Computed properties of CaIr2Zn4 (I4/mmm)

The starting structure is a calculated one from the Alexandria database (agm005944199).

The geometry is from r2SCAN (our DFT code, 500 eV cutoff) under symmetry constraints. Single-point runs followed with the hybrid HSE06 (our DFT code). Values from PBEsol (our DFT code) and the machine-learned potential PET-OMAD-S follow a separate relaxation.

Computing times, on virtual CPUs of a shared AMD EPYC server
Method | k-points | One run
r2SCAN (our DFT code) | 10×10×10 | 80 s on 1 CPU
r2SCAN (VASP) | 10×10×10 | not given
PBEsol (our DFT code) | 10×10×10 | 49 s on 1 CPU
r2SCAN+SOC (our DFT code) | 10×10×10 | 86 s on 2 CPUs
HSE06 (our DFT code) | 10×10×10 | 97 s on 16 CPUs
HSEsol (our DFT code) | 10×10×10 | 83 s on 16 CPUs
PET-OMAD-S | n/a | under 1 s on 1 CPU
One run is the wall time to compute the 7-atom cell from scratch, at fixed geometry with those k-points, plus any analysis of its bands, orbitals and charges, which differs between methods.

HSE06 tends to make a metal's bands too wide and its moments too large, so a GGA is often nearer to measurement. The density of states is a broadened average over interpolated bands, and can be 20% or more from the value at the Fermi level itself.

The crystal is tetragonal (I4/mmm). Its primitive cell in extended XYZ format, in Å:
7
Lattice="-3.1696 3.1696 2.7195 3.1696 -3.1696 2.7195 3.1696 3.1696 -2.7195" pbc="T T T"
Ca 0 0 0
Zn 1.935 1.935 0
Zn 1.235 1.235 2.72
Zn 1.235 -1.235 2.72
Zn -1.235 1.235 2.72
Ir 0 3.17 1.36
Ir 3.17 0 1.36

Formation energy (eV/atom): r2SCAN gives −0.332, PBEsol gives −0.279, PET-OMAD-S gives −0.292
Volume per atom (Å³): r2SCAN gives 15.61, PBEsol gives 15.39, PET-OMAD-S gives 15.43
Bulk modulus (GPa): PBEsol gives 144, PET-OMAD-S gives 140
Density of states at E_F (states/eV per atom): r2SCAN gives 0.49, HSE06 gives 0.36, PBEsol gives 0.53
Shear modulus (GPa): PBEsol gives 54, PET-OMAD-S gives 49
Debye temperature from elasticity (K): PBEsol gives 304, PET-OMAD-S gives 290
Highest phonon at Γ (cm⁻¹): PBEsol gives 272, PET-OMAD-S gives 269

It has no band gap in r2SCAN. It has none in HSE06 or HSEsol either.

At 0 K, PBEsol finds no imaginary vibration at the zone centre.